Relaxed structures: Ir2Pd2GeSi

Films of Ir2Pd2GeSi with (11-20) faces were cut to different thicknesses. Each has the bulk's composition, and bare surfaces. Indices refer to the conventional cell of the ordered crystal (P3m1). The in-plane lattice was held at the bulk's, and all atoms relaxed.

The (11-20) surface of Ir2Pd2GeSi (P3m1), 4.1 Å film, relaxed in PBE (VASP):
12
Lattice="6.2038 0 0 0 7.1345 0 0 0 15.0603" pbc="T T F"
Ge 1.098 6.028 6.404
Pd 0.148 1.21 6.502
Pd 1.781 3.568 6.508
Ir 4.843 5.923 6.501
Ir 3.431 1.176 6.587
Si 4.209 3.499 6.585
Ir 3.431 4.743 8.473
Si 4.209 7.066 8.475
Pd 1.781 0.001 8.553
Ir 4.843 2.356 8.559
Pd 0.148 4.777 8.558
Ge 1.098 2.46 8.656

The (11-20) surface of Ir2Pd2GeSi (P3m1), 6.2 Å film, relaxed in PBE (VASP):
18
Lattice="6.2038 0 0 0 7.1345 0 0 0 17.1206" pbc="T T F"
Pd 0.132 1.176 6.414
Pd 1.802 3.613 6.427
Ge 0.939 5.983 6.389
Ir 4.707 5.953 6.585
Ir 3.44 1.273 6.658
Si 4.26 3.55 6.68
Ir 5.105 2.294 8.56
Ge 1.448 2.359 8.56
Pd 0.224 4.746 8.56
Ir 3.245 4.675 8.56
Pd 1.731 7.055 8.56
Si 4.212 7.123 8.56
Si 4.26 3.55 10.441
Ir 3.44 1.273 10.462
Ir 4.707 5.953 10.536
Pd 0.132 1.176 10.707
Pd 1.802 3.613 10.694
Ge 0.939 5.983 10.732

The (11-20) surface of Ir2Pd2GeSi (P3m1), 8.2 Å film, relaxed in PBE (VASP):
24
Lattice="6.2038 0 0 0 7.1345 0 0 0 19.1809" pbc="T T F"
Pd 2.068 3.918 6.221
Ge 0.841 6.132 6.279
Pd 6.173 1.312 6.357
Ir 4.616 5.98 6.572
Ir 3.29 1.345 6.84
Si 4.408 3.522 6.82
Ge 1.426 2.324 8.217
Pd 0.246 4.59 8.247
Ir 3.284 4.651 8.641
Si 4.182 7.031 8.625
Ir 5.096 2.186 8.744
Pd 1.593 6.951 8.684
Ir 5.096 5.753 10.437
Ir 3.284 1.083 10.54
Pd 1.593 3.384 10.497
Si 4.182 3.464 10.556
Pd 0.246 1.023 10.933
Ge 1.426 5.891 10.964
Ir 3.29 4.913 12.341
Si 4.408 7.089 12.361
Ir 4.616 2.413 12.609
Pd 6.173 4.88 12.823
Ge 0.841 2.564 12.902
Pd 2.068 0.351 12.96
